Crystal record: NbMo (Amm2)

NbMo was derived from TiMo (Amm2) by replacing Ti by Nb.

The DFT code relaxed the cell in r2SCAN, with the DFT code's soft PAW datasets, plane waves to 500 eV, Gaussian smearing of 0.1 eV. A copy was also relaxed with the hybrid HSE06 and PBEsol.

Computing times, on virtual CPUs of a shared Intel Xeon server
Method | k-points | One run
r2SCAN | 9×7×7 | 2.8 min on 1 CPU
PBEsol | 9×7×7 | 2 min on 1 CPU
r2SCAN+rVV10+SOC | 9×7×7 | 2.1 min on 4 CPUs
HSE06 | 7×6×6 | 2.1 min on 6 CPUs
One run is the wall time to compute the 8-atom cell from scratch, at fixed geometry with those k-points, plus any analysis of its bands, orbitals and charges, which differs between methods.

The resistivity is only the part that phonons cause in a perfect, ordered crystal, by the Boltzmann equation with harmonic phonons and no thermal expansion. In tests, half of 74 compounds measured 1.1 to 2 times r2SCAN's value, or 1.2 to 2.1 times PBEsol's, in part from their defects. A quarter measured more, carbides often several times as much, and a few about a third less than was computed. The mean over directions is the inverse of the mean conductivity, and is near a polycrystal's value. HSE06 tends to make a metal's bands too wide and its moments too large, so a GGA is often nearer to measurement.

The crystal is orthorhombic (Amm2). Its primitive cell in fractional coordinates:
a, b, c = 4.542, 5.576, 5.576 Å; α, β, γ = 70.62°, 90°, 90°
Nb 0 0.011 0.011
Nb 0.5 0.7612 0.7612
Nb 0 0.0148 0.507
Nb 0 0.507 0.0148
Mo 0 0.5107 0.5107
Mo 0.5 0.2607 0.2607
Mo 0.5 0.2637 0.7583
Mo 0.5 0.7583 0.2637

Property | r2SCAN | HSE06 | PBEsol
Formation energy (eV/atom) | −0.084 | −0.082 | −0.086
Volume per atom (Å³) | 16.65 | 16.43 | 16.27
Resistivity from phonons at 300 K (mean over directions), in μΩ cm | 6.20 | n/a | 5.53
Bulk modulus (GPa) | n/a | n/a | 231

It has no band gap in r2SCAN, and the states at the Fermi level are mainly Nb d and Mo d. It has none in HSE06 either.

A sample of this composition has been made, with a cell that fits Im-3m (Goud, 2023).

At 0 K, r2SCAN finds no imaginary vibration in a supercell of 96 atoms.